Relaxed structures: MnNi6Al

In MnNi6Al, every Ni atom was replaced by Co or Ru. Each began in the structure of MnNi6Al, and the atoms and the lattice relaxed within its symmetry.

MnNi6Al (P4/mmm), spin-polarized, relaxed in PBE (Quantum ESPRESSO):
{"group": "P4/mmm", "cell": {"a": 3.578, "c": 7.091}, "sites": [["Al", "1a", 0, 0, 0], ["Mn", "1b", 0, 0, 0.5], ["Ni", "1c", 0.5, 0.5, 0], ["Ni", "1d", 0.5, 0.5, 0.5], ["Ni", "4i", 0, 0.5, 0.2497]]}

MnRu6Al (P4/mmm), held on the lattice of MnNi6Al, spin-polarized, relaxed in PBE (Quantum ESPRESSO):
{"group": "P4/mmm", "cell": {"a": 3.578, "c": 7.091}, "sites": [["Al", "1a", 0, 0, 0], ["Mn", "1b", 0, 0, 0.5], ["Ru", "1c", 0.5, 0.5, 0], ["Ru", "1d", 0.5, 0.5, 0.5], ["Ru", "4i", 0, 0.5, 0.2562]]}
